Relaxed structures: ZnTe

In ZnTe, every Zn atom was replaced by Be, Mg, Cd or Hg. Each began in the structure of ZnTe, and the atoms and the lattice relaxed within its symmetry.

ZnTe (P63mc), relaxed in WC (GPAW):
{"group": "P6_3mc", "cell": {"a": 4.271, "c": 7.032}, "sites": [["Te", "2b", "1/3", "2/3", 0.3743], ["Zn", "2b", "1/3", "2/3", 0.0007]]}

CdTe (P63mc), relaxed in WC (GPAW):
{"group": "P6_3mc", "cell": {"a": 4.57, "c": 7.495}, "sites": [["Cd", "2b", "1/3", "2/3", 0.0003], ["Te", "2b", "1/3", "2/3", 0.3747]]}

HgTe (P63mc), relaxed in WC (GPAW):
{"group": "P6_3mc", "cell": {"a": 4.604, "c": 7.551}, "sites": [["Hg", "2b", "1/3", "2/3", 0.0002], ["Te", "2b", "1/3", "2/3", 0.3748]]}
